Relaxed structures: PbSe2

In PbSe2, one Pb atom in 8 was replaced by Na or Ir. All runs used one cell of 24 atoms, in which the atoms and the lattice relaxed.

PbSe2 (I4/mcm), relaxed in r2SCAN-L (VASP):
{"group": "I4/mcm", "cell": {"a": 6.488, "c": 7.834}, "sites": [["Pb", "4a", 0, 0, 0.25], ["Se", "8h", 0.1306, 0.3694, 0]]}

PbSe2 (I4/mcm), relaxed in rev-vdW-DF2 (CP2K):
{"group": "I4/mcm", "cell": {"a": 6.519, "c": 7.984}, "sites": [["Pb", "4a", 0, 0, 0.25], ["Se", "8h", 0.1324, 0.3676, 0]]}

Na substituting for Pb in PbSe2 (I4/mcm), 1 in 8, relaxed in r2SCAN (our DFT code):
{"group": "I422", "cell": {"a": 9.075, "c": 15.731}, "sites": [["Na", "2b", 0, 0, 0.5], ["Pb", "2a", 0, 0, 0], ["Pb", "4c", 0, 0.5, 0], ["Pb", "4d", 0, 0.5, 0.25], ["Pb", "4e", 0, 0, 0.2547], ["Se", "16k", 0.1182, 0.2496, 0.3758], ["Se", "16k", 0.1211, 0.2485, 0.8747]]}

Na substituting for Pb in PbSe2 (I4/mcm), 1 in 8, relaxed in PBEsol (our DFT code):
{"group": "I422", "cell": {"a": 8.905, "c": 15.695}, "sites": [["Na", "2b", 0, 0, 0.5], ["Pb", "2a", 0, 0, 0], ["Pb", "4c", 0, 0.5, 0], ["Pb", "4d", 0, 0.5, 0.25], ["Pb", "4e", 0, 0, 0.2527], ["Se", "16k", 0.1147, 0.2485, 0.3756], ["Se", "16k", 0.1181, 0.2487, 0.8749]]}

Na substituting for Pb in PbSe2 (I4/mcm), 1 in 8, relaxed in r2SCAN-L (VASP):
{"group": "I422", "cell": {"a": 9.08, "c": 15.829}, "sites": [["Na", "2b", 0, 0, 0.5], ["Pb", "2a", 0, 0, 0], ["Pb", "4c", 0, 0.5, 0], ["Pb", "4d", 0, 0.5, 0.25], ["Pb", "4e", 0, 0, 0.2545], ["Se", "16k", 0.1169, 0.2489, 0.3761], ["Se", "16k", 0.1206, 0.2486, 0.8747]]}

Na substituting for Pb in PbSe2 (I4/mcm), 1 in 8, relaxed in r2SCAN+rVV10 (our DFT code):
{"group": "I422", "cell": {"a": 9.028, "c": 15.568}, "sites": [["Na", "2b", 0, 0, 0.5], ["Pb", "2a", 0, 0, 0], ["Pb", "4c", 0, 0.5, 0], ["Pb", "4d", 0, 0.5, 0.25], ["Pb", "4e", 0, 0, 0.2542], ["Se", "16k", 0.1176, 0.2486, 0.3762], ["Se", "16k", 0.1206, 0.2484, 0.8748]]}

Na substituting for Pb in PbSe2 (I4/mcm), 1 in 8, relaxed in HSE06 (our DFT code):
{"group": "I422", "cell": {"a": 9.022, "c": 15.861}, "sites": [["Na", "2b", 0, 0, 0.5], ["Pb", "2a", 0, 0, 0], ["Pb", "4c", 0, 0.5, 0], ["Pb", "4d", 0, 0.5, 0.25], ["Pb", "4e", 0, 0, 0.2547], ["Se", "16k", 0.1177, 0.2504, 0.3754], ["Se", "16k", 0.1212, 0.2486, 0.8747]]}

Na substituting for Pb in PbSe2 (I4/mcm), 1 in 8, relaxed in rev-vdW-DF2 (CP2K):
{"group": "I422", "cell": {"a": 9.112, "c": 16.137}, "sites": [["Na", "2b", 0, 0, 0.5], ["Pb", "2a", 0, 0, 0], ["Pb", "4c", 0, 0.5, 0], ["Pb", "4d", 0, 0.5, 0.25], ["Pb", "4e", 0, 0, 0.2534], ["Se", "16k", 0.1148, 0.2474, 0.3766], ["Se", "16k", 0.1186, 0.2482, 0.8748]]}

Ir substituting for Pb in PbSe2 (I4/mcm), 1 in 8, relaxed in r2SCAN (our DFT code):
24
Lattice="6.5475 -6.5475 0 -6.2921 -6.2921 -0.4456 -0.1474 -6.6949 -8.0715" pbc="T T T"
Se 0.898 -16.877 -8.142
Se 2.627 -13.962 -8.037
Se 4.324 -12.3 -7.924
Pb -0.044 -13.272 -6.418
Pb -3.434 -9.757 -6.37
Pb 3.172 -9.699 -6.042
Pb 0.139 -6.541 -5.994
Se -0.832 -10.91 -4.488
Se 0.829 -9.213 -4.375
Se 3.745 -7.483 -4.271
Se 2.777 -12.193 -4.153
Se -5.393 -8.693 -4.221
Se -1.92 -7.139 -3.848
Se -0.836 -4.052 -3.765
Se 1.678 -5.917 -3.523
Pb 0.287 -13.017 -2.393
Pb -2.865 -9.865 -2.393
Pb 3.21 -9.648 -2.17
Ir -0.473 -5.965 -2.17
Se -0.52 -8.116 -0.818
Se -4.037 -7.337 -0.565
Se -2.386 -5.602 -0.576
Se 0.701 -4.518 -0.493
Se -0.792 -2.667 -0.187

Ir substituting for Pb in PbSe2 (I4/mcm), 1 in 8, relaxed in PBEsol (our DFT code):
24
Lattice="6.4652 -6.4652 0 -6.1537 -6.1537 -0.2347 0.0117 -6.4536 -7.7807" pbc="T T T"
Se 1.026 -16.576 -7.818
Se -0.727 -9.001 -7.829
Se 2.696 -13.675 -7.705
Se 4.4 -11.989 -7.634
Pb 0.163 -12.917 -6.019
Pb -3.212 -9.542 -6.008
Pb 3.32 -9.476 -5.81
Pb 0.229 -6.386 -5.799
Se -0.699 -10.623 -4.184
Se 0.987 -8.919 -4.114
Se 2.778 -11.961 -3.989
Se 3.888 -7.248 -4
Se -5.185 -8.457 -3.928
Se -1.834 -7.008 -3.674
Se -0.767 -3.973 -3.656
Se 1.742 -5.778 -3.328
Pb 0.284 -12.672 -2.136
Pb -2.811 -9.577 -2.136
Pb 3.238 -9.472 -2.019
Ir -0.41 -5.824 -2.019
Se -0.456 -7.977 -0.709
Se -2.262 -5.467 -0.382
Se 0.773 -4.4 -0.364
Se -3.931 -7.203 -0.345

Ir substituting for Pb in PbSe2 (I4/mcm), 1 in 8, relaxed in r2SCAN-L (VASP):
24
Lattice="6.5637 -6.5637 0 -6.3061 -6.3061 -0.3384 -0.0808 -6.6446 -7.9944" pbc="T T T"
Se 0.947 -16.915 -8.088
Se 2.664 -13.964 -7.927
Se 4.363 -12.277 -7.846
Pb 0.048 -13.208 -6.285
Pb -3.396 -9.76 -6.258
Pb 3.259 -9.668 -5.958
Pb 0.144 -6.548 -5.931
Se -0.787 -10.863 -4.37
Se 0.9 -9.164 -4.289
Se 2.776 -12.205 -4.095
Se -5.373 -8.692 -4.107
Se 3.851 -7.447 -4.128
Se -1.93 -7.157 -3.789
Se -0.802 -4.066 -3.752
Se 1.734 -5.897 -3.476
Pb 0.255 -12.981 -2.28
Pb -2.893 -9.833 -2.28
Pb 3.246 -9.665 -2.111
Ir -0.451 -5.968 -2.111
Se -0.522 -8.153 -0.745
Se -4.033 -7.353 -0.454
Se -2.353 -5.617 -0.47
Se 0.738 -4.489 -0.433
Se -0.778 -2.632 -0.126

Ir substituting for Pb in PbSe2 (I4/mcm), 1 in 8, relaxed in r2SCAN+rVV10 (our DFT code):
24
Lattice="6.521 -6.521 0 -6.2374 -6.2374 -0.2977 -0.0443 -6.5653 -7.8375" pbc="T T T"
Se 0.979 -16.756 -7.886
Se 2.688 -13.837 -7.76
Se 4.372 -12.165 -7.69
Pb 0.089 -13.097 -6.127
Pb -3.316 -9.667 -6.089
Pb 3.284 -9.588 -5.861
Pb 0.193 -6.473 -5.823
Se -0.739 -10.756 -4.26
Se 0.933 -9.071 -4.191
Se 3.852 -7.362 -4.065
Se 2.784 -12.1 -4.028
Se -5.301 -8.598 -3.993
Se -1.897 -7.081 -3.721
Se -0.789 -4.016 -3.676
Se 1.743 -5.855 -3.37
Pb 0.277 -12.853 -2.205
Pb -2.847 -9.729 -2.205
Pb 3.233 -9.572 -2.057
Ir -0.438 -5.901 -2.057
Se -0.484 -8.082 -0.743
Se -3.978 -7.275 -0.418
Se -2.323 -5.55 -0.437
Se 0.742 -4.442 -0.392
Se -0.76 -2.601 -0.085

Ir substituting for Pb in PbSe2 (I4/mcm), 1 in 8, relaxed in rev-vdW-DF2 (CP2K):
24
Lattice="6.6098 -6.6098 0 -6.3088 -6.3088 -0.2779 -0.0185 -6.6283 -8.0512" pbc="T T T"
Se 1.037 -16.963 -8.098
Se 2.743 -13.983 -7.997
Se 4.489 -12.275 -7.891
Pb 0.128 -13.241 -6.28
Pb -3.327 -9.728 -6.243
Pb 3.307 -9.703 -6.013
Pb 0.211 -6.549 -5.975
Se -0.755 -10.91 -4.364
Se 0.953 -9.164 -4.259
Se 3.933 -7.458 -4.158
Se 2.829 -12.262 -4.125
Se -5.343 -8.679 -4.081
Se -1.871 -7.18 -3.79
Se -0.799 -4.084 -3.756
Se 1.753 -5.929 -3.445
Pb 0.281 -12.992 -2.241
Pb -2.879 -9.832 -2.241
Pb 3.292 -9.694 -2.102
Ir -0.422 -5.98 -2.102
Se -0.473 -8.155 -0.759
Se -4.032 -7.368 -0.402
Se -2.317 -5.603 -0.448
Se 0.778 -4.531 -0.415
Se -0.75 -2.621 -0.079
